Relaxed structures: Ti2TaNbSi8

A uniaxial stress strained Ti2TaNbSi8 along [001]. Positive strain is tensile. Indices refer to the conventional cell of the ordered crystal (Cm). The atoms and the rest of the lattice relaxed, so that the only stress is the imposed one.

Ti2TaNbSi8 (Cm), -1% uniaxial strain along [001], relaxed in PBEsol (VASP):
{"group": "Cm", "cell": {"a": 7.063, "b": 7.179, "c": 6.931, "beta": 104.58}, "sites": [["Nb", "2a", 0.3224, 0.5, 0.7889], ["Si", "2a", 0.1573, 0, 0.1312], ["Si", "2a", 0.1583, 0.5, 0.1309], ["Si", "2a", 0.4978, 0.5, 0.4908], ["Si", "2a", 0.498, 0, 0.4915], ["Si", "4b", 0.0975, 0.25, 0.8906], ["Si", "4b", 0.2482, 0.2498, 0.4932], ["Ta", "2a", 0.3221, 0, 0.7892], ["Ti", "4b", 0.4263, 0.2493, 0.2051]]}

Ti2TaNbSi8 (Cm), -0.5% uniaxial strain along [001], relaxed in PBEsol (VASP):
{"group": "Cm", "cell": {"a": 7.057, "b": 7.17, "c": 6.966, "beta": 104.6}, "sites": [["Nb", "2a", 0.3222, 0.5, 0.7882], ["Si", "2a", 0.1572, 0, 0.1306], ["Si", "2a", 0.1581, 0.5, 0.1304], ["Si", "2a", 0.4977, 0.5, 0.4909], ["Si", "2a", 0.498, 0, 0.4915], ["Si", "4b", 0.0977, 0.25, 0.8909], ["Si", "4b", 0.2482, 0.2498, 0.4932], ["Ta", "2a", 0.322, 0, 0.7885], ["Ti", "4b", 0.4265, 0.2493, 0.2057]]}

Ti2TaNbSi8 (Cm), +0.5% uniaxial strain along [001], relaxed in PBEsol (VASP):
{"group": "Cm", "cell": {"a": 7.044, "b": 7.153, "c": 7.036, "beta": 104.65}, "sites": [["Nb", "2a", 0.3221, 0.5, 0.7868], ["Si", "2a", 0.1567, 0, 0.1295], ["Si", "2a", 0.1575, 0.5, 0.1293], ["Si", "2a", 0.4977, 0.5, 0.4912], ["Si", "2a", 0.4978, 0, 0.4917], ["Si", "4b", 0.0982, 0.25, 0.8917], ["Si", "4b", 0.2484, 0.2498, 0.4934], ["Ta", "2a", 0.3218, 0, 0.7872], ["Ti", "4b", 0.4266, 0.2495, 0.2071]]}

Ti2TaNbSi8 (Cm), +1% uniaxial strain along [001], relaxed in PBEsol (VASP):
{"group": "Cm", "cell": {"a": 7.038, "b": 7.146, "c": 7.071, "beta": 104.67}, "sites": [["Nb", "2a", 0.3221, 0.5, 0.7862], ["Si", "2a", 0.1564, 0, 0.1289], ["Si", "2a", 0.1572, 0.5, 0.1287], ["Si", "2a", 0.4976, 0.5, 0.4913], ["Si", "2a", 0.4977, 0, 0.4918], ["Si", "4b", 0.0985, 0.25, 0.8921], ["Si", "4b", 0.2484, 0.2498, 0.4935], ["Ta", "2a", 0.3218, 0, 0.7865], ["Ti", "4b", 0.4267, 0.2495, 0.2078]]}

Ti2TaNbSi8 (Cm), +1% uniaxial strain along [001], other dimensions held, relaxed in PBEsol (VASP):
{"group": "Cm", "cell": {"a": 7.056, "b": 7.161, "c": 7.071, "beta": 104.76}, "sites": [["Nb", "2a", 0.3222, 0.5, 0.7863], ["Si", "2a", 0.1563, 0, 0.1288], ["Si", "2a", 0.1571, 0.5, 0.1286], ["Si", "2a", 0.4976, 0.5, 0.4914], ["Si", "2a", 0.4977, 0, 0.4919], ["Si", "4b", 0.0985, 0.25, 0.8919], ["Si", "4b", 0.2485, 0.2498, 0.4936], ["Ta", "2a", 0.3218, 0, 0.7867], ["Ti", "4b", 0.4266, 0.2495, 0.2077]]}
